Relaxed structures: Po

In pure Po, every Po atom was replaced by S, Se or Te. Each began in the structure of Po, and the atoms and the lattice relaxed within its symmetry.

Po (P3221), relaxed in PBEsol (our DFT code):
{"group": "P3_221", "cell": {"a": 4.489, "c": 6.2}, "sites": [["Po", "3a", 0, 0.3009, "1/3"]]}

Po (P3221), relaxed in r2SCAN (our DFT code):
{"group": "P3_221", "cell": {"a": 4.643, "c": 6.23}, "sites": [["Po", "3a", 0, 0.2804, "1/3"]]}

Po (P3221), relaxed in HSE06 (our DFT code):
{"group": "P3_221", "cell": {"a": 4.631, "c": 6.171}, "sites": [["Po", "3a", 0, 0.2773, "1/3"]]}

S (P3221), relaxed in PBEsol+SOC (VASP):
{"group": "P3_221", "cell": {"a": 4.422, "c": 4.388}, "sites": [["S", "3a", 0, 0.1911, "1/3"]]}

S (P3221), relaxed in SCAN+rVV10 (VASP):
{"group": "P3_221", "cell": {"a": 4.421, "c": 4.38}, "sites": [["S", "3a", 0, 0.1901, "1/3"]]}

Se (P3221), relaxed in PBEsol+SOC (VASP):
{"group": "P3_221", "cell": {"a": 4.032, "c": 5.134}, "sites": [["Se", "3a", 0, 0.2496, "1/3"]]}

Se (P3221), relaxed in SCAN+rVV10 (VASP) (doubtful: it relaxed to a cell whose proportions differ from the given one's by over 8%):
{"group": "P3_221", "cell": {"a": 4.302, "c": 5.034}, "sites": [["Se", "3a", 0, 0.228, "1/3"]]}

Te (P3221), relaxed in SCAN+rVV10 (VASP):
{"group": "P3_221", "cell": {"a": 4.369, "c": 5.943}, "sites": [["Te", "3a", 0, 0.2789, "1/3"]]}

Te (P3221), relaxed in HSE06 (our DFT code) (doubtful: it relaxed to a cell whose proportions differ from the given one's by over 8%):
{"group": "P3_221", "cell": {"a": 4.668, "c": 5.803}, "sites": [["Te", "3a", 0, 0.2493, "1/3"]]}
